CuSi2P3 (Imm2)

The starting structure is a calculated one from the Alexandria database (agm002186368).

Method
Structure relaxed by r2SCAN in our DFT code. Also run on that structure: the hybrid HSE06 (our DFT code). Relaxed separately: PBEsol (VASP).

Computing times, on virtual CPUs of a shared AMD EPYC server
Method | k-points | One run
r2SCAN (our DFT code) | 7×7×7 | 68 s on 1 CPU
PBEsol (VASP) | 7×7×7 | not given
MS-PBEl (VASP) | 7×7×7 | not given
SCAN (GPAW) | 7×7×7 | not given
HSE06 (our DFT code) | 4×4×4 | 42 s on 1 CPU
r2SCANh+SOC (our DFT code) | 4×4×4 | 3.5 min on 2 CPUs
One run is the wall time to compute the 6-atom cell from scratch, at fixed geometry with those k-points, plus any analysis of its bands, orbitals and charges, which differs between methods.

The formation energy's elemental references include orthorhombic P. For the thermal conductivity, force constants were fitted to randomly displaced supercells, with k-meshes of their own, for the phonons' Boltzmann equation with three-phonon, four-phonon and isotope scattering. The crystal is perfect, ordered and at its 0 K volume, and conduction and scattering by electrons are left out. With r2SCAN or PBEsol, half of about 90 measured crystals came within a fifth and nine in ten within a factor of 2, not counting the softest and most anharmonic, for which no value is given. Where a gap was too narrow for Born charges, long-range dipole forces are left out, which in tests changed a value by up to about 10%. A learned potential lacks long-range dipole forces, and is typically 10 to 25% from DFT.

Structure
Orthorhombic, Imm2 (No. 44), with a = 3.684 Å, b = 11.031 Å, c = 5.272 Å
Si 4d (0, 0.3366, 0.011)
P 2b (0, 1/2, 0.253), 4d (0, 0.1664, 0.252)
Cu 2a (0, 0, 0.001)

Properties
Property | r2SCAN | HSE06 | PBEsol
Band gap (eV) | 0.00 | 0.29 | 0.00
Formation energy (eV/atom) | −0.270 | n/a | −0.229
Volume per atom (Å³) | 17.85 | n/a | 17.70
Mean lattice thermal conductivity at 300 K (W/(m K)) | 29.7 | n/a | 26.4

It has no band gap in r2SCAN.

Experiment
A sample of this composition has been made, with a cell that fits I-4m2 (Wang et al., 2009).

Stability
At 0 K, r2SCAN finds no imaginary vibration at the zone centre.